Relaxed structures: RuNiGaAl

Films of RuNiGaAl with (110) faces were cut to different thicknesses. Each has the bulk's composition, and bare surfaces. The in-plane lattice was held at the bulk's, and all atoms relaxed.

The (110) surface of RuNiGaAl (P4mm), 4.2 Å film, relaxed in PBEsol (GPAW):
8
Lattice="5.67 0 0 0 4.227 0 0 0 15.1113" pbc="T T F"
Ga 4.265 0 6.381
Al 1.413 0 6.482
Ru 2.847 2.113 6.537
Ni 5.649 2.113 6.65
Ni 5.649 0 8.461
Ru 2.847 0 8.574
Al 1.413 2.113 8.63
Ga 4.265 2.113 8.731

The (110) surface of RuNiGaAl (P4mm), 6.3 Å film, relaxed in PBEsol (GPAW):
12
Lattice="5.67 0 0 0 4.227 0 0 0 17.2227" pbc="T T F"
Ga 4.27 0 6.372
Al 1.399 0 6.51
Ru 2.842 2.113 6.537
Ni 5.663 2.113 6.653
Ru 2.841 0 8.611
Ni 5.65 0 8.611
Al 1.423 2.113 8.611
Ga 4.262 2.113 8.611
Ni 5.663 2.113 10.57
Al 1.399 0 10.713
Ru 2.842 2.113 10.686
Ga 4.27 0 10.851

The (110) surface of RuNiGaAl (P4mm), 8.4 Å film, relaxed in PBEsol (GPAW):
16
Lattice="5.67 0 0 0 4.227 0 0 0 19.334" pbc="T T F"
Ga 4.275 0 6.365
Al 1.389 0 6.51
Ru 2.839 2.113 6.526
Ni 5.661 2.113 6.628
Ru 2.839 0 8.633
Al 1.419 2.113 8.599
Ga 4.269 2.113 8.588
Ni 5.66 0 8.683
Al 1.419 0 10.735
Ga 4.269 0 10.746
Ru 2.839 2.113 10.701
Ni 5.66 2.113 10.651
Ni 5.661 0 12.706
Ru 2.839 0 12.808
Al 1.389 2.113 12.824
Ga 4.275 2.113 12.969
